Ag2CdCl4 (C2/m)

Ag2CdCl4 was derived from K2HgCl4 (C2/m) by replacing Hg by Cd, then replacing K by Ag.

How was it computed?
Structure relaxed by PBEsol in the program VASP. Also run on that structure: the hybrid HSE06 (VASP). Relaxed separately: the machine-learned potential MACE-MPA-0.

Computing times, on virtual CPUs of a shared Intel Xeon server
Method | k-points | One run
PBEsol (VASP) | 7×7×7 | 4 min on 1 CPU
r2SCAN (VASP) | 7×7×7 | 3.3 min on 4 CPUs
LMBJ (VASP) | 7×7×7 | 6.1 min on 2 CPUs
HSE06 (VASP) | 4×4×4 | 8.3 min on 16 CPUs
HSE06+BSE (VASP) | 6×6×6 | 56 min on 16 CPUs
MACE-MPA-0 | n/a | under 1 s on 1 CPU
One run is the wall time to compute the 7-atom cell from scratch, at fixed geometry with those k-points, plus any analysis of its bands, orbitals and charges, which differs between methods. Semilocal runs correct the energies, forces and stresses of HSE06 (VASP) for a coarse k-mesh, and a single run's time leaves them out. The time of a method with +BSE in its name includes its semilocal bands and screening, but not the run whose gap it borrows.

An atom moved by 1.0 Å as the cell relaxed, so its bonds may not be those that it was built with. The cell's proportions changed by 29% as it relaxed. The HSE06 k-mesh is coarse, which can put its gap about 0.05 eV off.

Where are the atoms?
The crystal is monoclinic (C2/m). Its primitive cell in POSCAR format:
Ag2CdCl4
1.0
0 -3.9819 0
-5.9971 1.991 -0.7162
-3.3771 1.991 -7.3256
Cl Ag Cd
4 2 1
Direct
0.87 0.0971 0.6428
0.13 0.9029 0.3572
0.6218 0.3294 0.9142
0.3782 0.6706 0.0858
0.6237 0.6757 0.5717
0.3763 0.3243 0.4283
0 0 0

What does the calculation predict?
Band gap (eV): PBEsol gives 1.68, HSE06 gives 3.28
Formation energy (eV/atom): PBEsol gives −0.716, MACE-MPA-0 gives −0.831
Volume per atom (Å³): PBEsol gives 23.61, MACE-MPA-0 gives 26.51
Bulk modulus (GPa): PBEsol gives 27, MACE-MPA-0 gives 16
Harmonic-mean electron mass (m_e): PBEsol gives 0.298, HSE06 gives 0.333

In PBEsol the gap is indirect; the valence edge is mainly Ag d and Cl p; the conduction edge is mainly Ag s, Cl s and Cd s. LMBJ in the program VASP disagrees on the harmonic-mean electron mass, giving 0.472 m_e. Local-orbital PBEsol+D3(BJ) in the program SIESTA has no result, as its relaxation didn't settle in 14 steps. Excitons were added by the Bethe-Salpeter equation (HSE06+BSE, in VASP), on r2SCAN bands moved rigidly to the gap of HSE06. The equation's k-mesh and limited bands can put its refractive index 5% off, or 10% near the absorption edge. HSE06's gap is often 1 to 3 eV too narrow in a wide-gap crystal, and about 1 eV in a thin film, which puts the excitons too low by as much, and an index up to 15% too high. In HSE06+BSE, the mean refractive index at 589 nm is 2.08.

What is known of its stability?
At 0 K, PBEsol finds no imaginary vibration at the zone centre.